Relaxed structures: Cd4Hg2S5Se

In Cd4Hg2S5Se, every Cd atom was replaced by Mg, Mn, Zn or Pb. Each began in the structure of Cd4Hg2S5Se, and the atoms and the lattice relaxed within its symmetry.

Mg4Hg2S5Se (P3m1), relaxed in PBEsol (VASP):
{"group": "P3m1", "cell": {"a": 4.109, "c": 19.73}, "sites": [["Hg", "1a", 0, 0, 0.823], ["Hg", "1c", "2/3", "1/3", 0.0133], ["Mg", "1a", 0, 0, 0.1762], ["Mg", "1a", 0, 0, 0.4947], ["Mg", "1c", "2/3", "1/3", 0.3355], ["Mg", "1c", "2/3", "1/3", 0.6537], ["S", "1a", 0, 0, 0.3004], ["S", "1a", 0, 0, 0.6188], ["S", "1c", "2/3", "1/3", 0.1422], ["S", "1c", "2/3", "1/3", 0.4596], ["S", "1c", "2/3", "1/3", 0.7787], ["Se", "1a", 0, 0, 0.9578]]}

Mn4Hg2S5Se (P3m1), spin-polarized, relaxed in PBEsol (VASP):
{"group": "P3m1", "cell": {"a": 4.057, "c": 19.476}, "sites": [["Hg", "1a", 0, 0, 0.8222], ["Hg", "1c", "2/3", "1/3", 0.017], ["Mn", "1a", 0, 0, 0.179], ["Mn", "1a", 0, 0, 0.4934], ["Mn", "1c", "2/3", "1/3", 0.3357], ["Mn", "1c", "2/3", "1/3", 0.6507], ["S", "1a", 0, 0, 0.3028], ["S", "1a", 0, 0, 0.617], ["S", "1c", "2/3", "1/3", 0.1467], ["S", "1c", "2/3", "1/3", 0.4599], ["S", "1c", "2/3", "1/3", 0.7721], ["Se", "1a", 0, 0, 0.9575]]}

Zn4Hg2S5Se (P3m1), relaxed in PBEsol (VASP):
{"group": "P3m1", "cell": {"a": 3.909, "c": 19.668}, "sites": [["Hg", "1a", 0, 0, 0.8225], ["Hg", "1c", "2/3", "1/3", 0.0212], ["S", "1a", 0, 0, 0.3026], ["S", "1a", 0, 0, 0.6128], ["S", "1c", "2/3", "1/3", 0.1478], ["S", "1c", "2/3", "1/3", 0.4576], ["S", "1c", "2/3", "1/3", 0.7668], ["Se", "1a", 0, 0, 0.9547], ["Zn", "1a", 0, 0, 0.1844], ["Zn", "1a", 0, 0, 0.4947], ["Zn", "1c", "2/3", "1/3", 0.3396], ["Zn", "1c", "2/3", "1/3", 0.6492]]}

Pb4Hg2S5Se (P3m1), unstable to distortion according to a learned potential, relaxed in PBEsol (VASP):
{"group": "P3m1", "cell": {"a": 4.277, "c": 23.893}, "sites": [["Hg", "1a", 0, 0, 0.8422], ["Hg", "1c", "2/3", "1/3", 0.9931], ["Pb", "1a", 0, 0, 0.1537], ["Pb", "1a", 0, 0, 0.5088], ["Pb", "1c", "2/3", "1/3", 0.3314], ["Pb", "1c", "2/3", "1/3", 0.6866], ["S", "1a", 0, 0, 0.2784], ["S", "1a", 0, 0, 0.6328], ["S", "1c", "2/3", "1/3", 0.1019], ["S", "1c", "2/3", "1/3", 0.4558], ["S", "1c", "2/3", "1/3", 0.8131], ["Se", "1a", 0, 0, 0.9561]]}

Pb4Hg2S5Se (P3m1), held on the lattice of Cd4Hg2S5Se, relaxed in r2SCAN (VASP):
{"group": "P3m1", "cell": {"a": 4.209, "c": 20.566}, "sites": [["Hg", "1a", 0, 0, 0.8229], ["Hg", "1c", "2/3", "1/3", 0.9855], ["Pb", "1a", 0, 0, 0.1509], ["Pb", "1a", 0, 0, 0.5102], ["Pb", "1c", "2/3", "1/3", 0.3307], ["Pb", "1c", "2/3", "1/3", 0.6917], ["S", "1a", 0, 0, 0.28], ["S", "1a", 0, 0, 0.6388], ["S", "1c", "2/3", "1/3", 0.1045], ["S", "1c", "2/3", "1/3", 0.4602], ["S", "1c", "2/3", "1/3", 0.826], ["Se", "1a", 0, 0, 0.9527]]}

Pb4Hg2S5Se (P3m1), held on the lattice of Cd4Hg2S5Se, relaxed in PBEsol (VASP):
{"group": "P3m1", "cell": {"a": 4.172, "c": 20.41}, "sites": [["Hg", "1a", 0, 0, 0.8129], ["Hg", "1c", "2/3", "1/3", 0.9843], ["Pb", "1a", 0, 0, 0.1505], ["Pb", "1a", 0, 0, 0.5126], ["Pb", "1c", "2/3", "1/3", 0.3317], ["Pb", "1c", "2/3", "1/3", 0.696], ["S", "1a", 0, 0, 0.2798], ["S", "1a", 0, 0, 0.6403], ["S", "1c", "2/3", "1/3", 0.1032], ["S", "1c", "2/3", "1/3", 0.4616], ["S", "1c", "2/3", "1/3", 0.8334], ["Se", "1a", 0, 0, 0.9476]]}
